Relaxed structures: Sr4Bi2O

In Sr4Bi2O, every Sr atom was replaced by Ca or Ba. Each began in the structure of Sr4Bi2O, and the atoms and the lattice relaxed within its symmetry.

Sr4Bi2O (I4mm), relaxed in r2SCAN (our DFT code):
{"group": "I4mm", "cell": {"a": 5.015, "c": 17.695}, "sites": [["Bi", "2a", 0, 0, 0.1974], ["Bi", "2a", 0, 0, 0.4741], ["O", "2a", 0, 0, 0.8484], ["Sr", "2a", 0, 0, 0.6622], ["Sr", "2a", 0, 0, 0.9988], ["Sr", "4b", 0, 0.5, 0.3372]]}

Sr4Bi2O (I4mm), relaxed in mBEEF (VASP):
{"group": "I4mm", "cell": {"a": 5.037, "c": 17.832}, "sites": [["Bi", "2a", 0, 0, 0.1977], ["Bi", "2a", 0, 0, 0.4737], ["O", "2a", 0, 0, 0.8507], ["Sr", "2a", 0, 0, 0.6601], ["Sr", "2a", 0, 0, 0.9983], ["Sr", "4b", 0, 0.5, 0.3374]]}

Sr4Bi2O (I4mm), relaxed in optB88-vdW (CP2K):
{"group": "I4mm", "cell": {"a": 5.06, "c": 17.712}, "sites": [["Bi", "2a", 0, 0, 0.1969], ["Bi", "2a", 0, 0, 0.4751], ["O", "2a", 0, 0, 0.8443], ["Sr", "2a", 0, 0, 0.6656], ["Sr", "2a", 0, 0, 0.9997], ["Sr", "4b", 0, 0.5, 0.3368]]}

Ca4Bi2O (I4/mmm), relaxed in optB88-vdW (CP2K):
{"group": "I4/mmm", "cell": {"a": 4.772, "c": 16.591}, "sites": [["Bi", "4e", 0, 0, 0.1412], ["Ca", "4c", 0, 0.5, 0], ["Ca", "4e", 0, 0, 0.3379], ["O", "2b", 0, 0, 0.5]]}

Ba4Bi2O (I4mm), relaxed in r2SCAN (our DFT code):
{"group": "I4mm", "cell": {"a": 5.292, "c": 18.936}, "sites": [["Ba", "2a", 0, 0, 0.6551], ["Ba", "2a", 0, 0, 0.9991], ["Ba", "4b", 0, 0.5, 0.337], ["Bi", "2a", 0, 0, 0.1979], ["Bi", "2a", 0, 0, 0.472], ["O", "2a", 0, 0, 0.8571]]}

Ba4Bi2O (I4mm), relaxed in optB88-vdW (CP2K):
{"group": "I4mm", "cell": {"a": 5.369, "c": 18.965}, "sites": [["Ba", "2a", 0, 0, 0.6577], ["Ba", "2a", 0, 0, 0.9998], ["Ba", "4b", 0, 0.5, 0.3364], ["Bi", "2a", 0, 0, 0.1976], ["Bi", "2a", 0, 0, 0.4729], ["O", "2a", 0, 0, 0.8545]]}

Ba4Bi2O (I4mm), held on the lattice of Sr4Bi2O, relaxed in r2SCAN (our DFT code):
{"group": "I4mm", "cell": {"a": 5.015, "c": 17.692}, "sites": [["Ba", "2a", 0, 0, 0.0035], ["Ba", "2a", 0, 0, 0.6606], ["Ba", "4b", 0, 0.5, 0.3346], ["Bi", "2a", 0, 0, 0.1947], ["Bi", "2a", 0, 0, 0.4747], ["O", "2a", 0, 0, 0.8526]]}

Ba4Bi2O (I4mm), held on the lattice of Sr4Bi2O, relaxed in PBEsol (our DFT code):
{"group": "I4mm", "cell": {"a": 4.962, "c": 17.525}, "sites": [["Ba", "2a", 0, 0, 0.0034], ["Ba", "2a", 0, 0, 0.6598], ["Ba", "4b", 0, 0.5, 0.3341], ["Bi", "2a", 0, 0, 0.1945], ["Bi", "2a", 0, 0, 0.4742], ["O", "2a", 0, 0, 0.8551]]}

Ba4Bi2O (I4mm), held on the lattice of Sr4Bi2O, relaxed in mBEEF (VASP):
{"group": "I4mm", "cell": {"a": 5.037, "c": 17.833}, "sites": [["Ba", "2a", 0, 0, 0.0035], ["Ba", "2a", 0, 0, 0.6578], ["Ba", "4b", 0, 0.5, 0.3349], ["Bi", "2a", 0, 0, 0.1955], ["Bi", "2a", 0, 0, 0.4737], ["O", "2a", 0, 0, 0.8549]]}

Ba4Bi2O (I4mm), held on the lattice of Sr4Bi2O, relaxed in optB88-vdW (CP2K):
{"group": "I4mm", "cell": {"a": 5.062, "c": 17.69}, "sites": [["Ba", "2a", 0, 0, 0.0036], ["Ba", "2a", 0, 0, 0.6622], ["Ba", "4b", 0, 0.5, 0.3343], ["Bi", "2a", 0, 0, 0.1945], ["Bi", "2a", 0, 0, 0.4754], ["O", "2a", 0, 0, 0.8509]]}
